GaIn3P2Sb2 (Pm)

This crystal was built from GaAl3N2Sb2 (Pm; itself made from AlSb by substitution) by replacing Al by In, then replacing N by P.

How was it computed?
We optimised the atoms and lattice with plane-wave r2SCAN+rVV10 in VASP, keeping the symmetry. For comparison we relaxed it with rev-vdW-DF2 (VASP).

Computing times, on virtual CPUs of a shared Intel Xeon server
Method | k-points | One run
r2SCAN+rVV10 (VASP) | 7×12×5 | 3.7 min on 12 CPUs
rev-vdW-DF2 (VASP) | 7×12×5 | 2.3 min on 8 CPUs
One run is the wall time to compute the 8-atom cell from scratch, at fixed geometry with those k-points, plus any analysis of its bands, orbitals and charges, which differs between methods.

The cell's proportions changed by 54% as it relaxed. The formation energy's elemental references include orthorhombic P. Optical values are for the mean permittivity over polarisations, from direct transitions, broadened by 0.1 eV or more, and lack excitons, local fields and phonons. They have a k-mesh of their own (10×18×8), which can leave them a few per cent off. In tests on known crystals, the index and extinction at 193 nm were typically 0.1 off, and at times 0.6.

What does the calculation predict?
Property | r2SCAN+rVV10 | rev-vdW-DF2
Formation energy (eV/atom) | −0.202 | −0.082
Volume per atom (Å³) | 28.22 | 28.92
Reflectance at 589 nm (%) | 37.8 | 43.2
Refractive index at 589 nm | 4.07 | 4.47
Extinction coefficient at 193 nm | 2.37 | 2.20

It has no band gap in r2SCAN+rVV10.

Where are the atoms?
Monoclinic, Pm (No. 6), with a = 7.024 Å, b = 4.271 Å, c = 7.527 Å, β = 90.3°
P 1b (0.891, 1/2, 0.691), 1a (0.362, 0, 0.818)
In 1b (0.520, 1/2, 0.689), 1a (0.479, 0, 0.136), 1b (0.979, 1/2, 0.360)
Ga 1a (0.019, 0, 0.817)
Sb 1a (0.875, 0, 0.144), 1b (0.375, 1/2, 0.344)

Ga has 3 P at 2.41 to 2.50 and 1 Sb at 2.66 Å.